Relaxed structures: Ga3AlP3Sb

In Ga3AlP3Sb, every Al atom was replaced by B or In. Each began in the structure of Ga3AlP3Sb, and the atoms and the lattice relaxed within its symmetry.

Ga3AlP3Sb (Amm2), relaxed in WC (GPAW):
{"group": "Amm2", "cell": {"a": 3.982, "b": 7.98, "c": 11.286}, "sites": [["Al", "2b", 0.5, 0, 0.002], ["Ga", "2b", 0.5, 0, 0.4854], ["Ga", "4d", 0, 0.2371, 0.256], ["P", "2a", 0, 0, 0.125], ["P", "4e", 0.5, 0.248, 0.8753], ["Sb", "2a", 0, 0, 0.625]]}

Ga3AlP3Sb (Amm2), relaxed in vdW-DF2 (SIESTA):
{"group": "Amm2", "cell": {"a": 4.131, "b": 8.268, "c": 11.702}, "sites": [["Al", "2b", 0.5, 0, 0.0019], ["Ga", "2b", 0.5, 0, 0.4855], ["Ga", "4d", 0, 0.2368, 0.256], ["P", "2a", 0, 0, 0.1238], ["P", "4e", 0.5, 0.2487, 0.876], ["Sb", "2a", 0, 0, 0.6247]]}

Ga3BP3Sb (Amm2), relaxed in r2SCAN (our DFT code):
{"group": "Amm2", "cell": {"a": 3.827, "b": 7.651, "c": 10.902}, "sites": [["B", "2b", 0.5, 0, 0.9984], ["Ga", "2b", 0.5, 0, 0.4806], ["Ga", "4d", 0, 0.2386, 0.2582], ["P", "2a", 0, 0, 0.1105], ["P", "4e", 0.5, 0.225, 0.8854], ["Sb", "2a", 0, 0, 0.6233]]}

Ga3BP3Sb (Amm2), relaxed in PBEsol (our DFT code):
{"group": "Amm2", "cell": {"a": 3.782, "b": 7.631, "c": 10.877}, "sites": [["B", "2b", 0.5, 0, 0.9995], ["Ga", "2b", 0.5, 0, 0.478], ["Ga", "4d", 0, 0.2369, 0.2583], ["P", "2a", 0, 0, 0.1088], ["P", "4e", 0.5, 0.2224, 0.8864], ["Sb", "2a", 0, 0, 0.6242]]}

Ga3BP3Sb (Amm2), relaxed in HSE06 (our DFT code):
{"group": "Amm2", "cell": {"a": 3.825, "b": 7.653, "c": 10.903}, "sites": [["B", "2b", 0.5, 0, 0.9987], ["Ga", "2b", 0.5, 0, 0.4806], ["Ga", "4d", 0, 0.239, 0.2582], ["P", "2a", 0, 0, 0.1098], ["P", "4e", 0.5, 0.2239, 0.8858], ["Sb", "2a", 0, 0, 0.623]]}

Ga3InP3Sb (Amm2), relaxed in PBEsol (our DFT code):
{"group": "Amm2", "cell": {"a": 4.03, "b": 8.09, "c": 11.46}, "sites": [["Ga", "2b", 0.5, 0, 0.4853], ["Ga", "4d", 0, 0.2363, 0.2562], ["In", "2b", 0.5, 0, 0.0008], ["P", "2a", 0, 0, 0.1358], ["P", "4e", 0.5, 0.2408, 0.3702], ["Sb", "2a", 0, 0, 0.6252]]}

Ga3InP3Sb (Amm2), relaxed in WC (GPAW):
{"group": "Amm2", "cell": {"a": 4.047, "b": 8.116, "c": 11.493}, "sites": [["Ga", "2b", 0.5, 0, 0.4863], ["Ga", "4d", 0, 0.2372, 0.2559], ["In", "2b", 0.5, 0, 0.0009], ["P", "2a", 0, 0, 0.1346], ["P", "4e", 0.5, 0.2421, 0.3706], ["Sb", "2a", 0, 0, 0.6252]]}

Ga3InP3Sb (Amm2), relaxed in HSE06 (our DFT code):
{"group": "Amm2", "cell": {"a": 4.05, "b": 8.125, "c": 11.511}, "sites": [["Ga", "2b", 0.5, 0, 0.4856], ["Ga", "4d", 0, 0.2363, 0.2561], ["In", "2b", 0.5, 0, 0.001], ["P", "2a", 0, 0, 0.1355], ["P", "4e", 0.5, 0.2409, 0.3703], ["Sb", "2a", 0, 0, 0.6251]]}

Ga3InP3Sb (Amm2), relaxed in vdW-DF2 (SIESTA):
{"group": "Amm2", "cell": {"a": 4.223, "b": 8.465, "c": 11.997}, "sites": [["Ga", "2b", 0.5, 0, 0.4858], ["Ga", "4d", 0, 0.2363, 0.2557], ["In", "2b", 0.5, 0, 0.0012], ["P", "2a", 0, 0, 0.1357], ["P", "4e", 0.5, 0.2399, 0.3706], ["Sb", "2a", 0, 0, 0.6247]]}
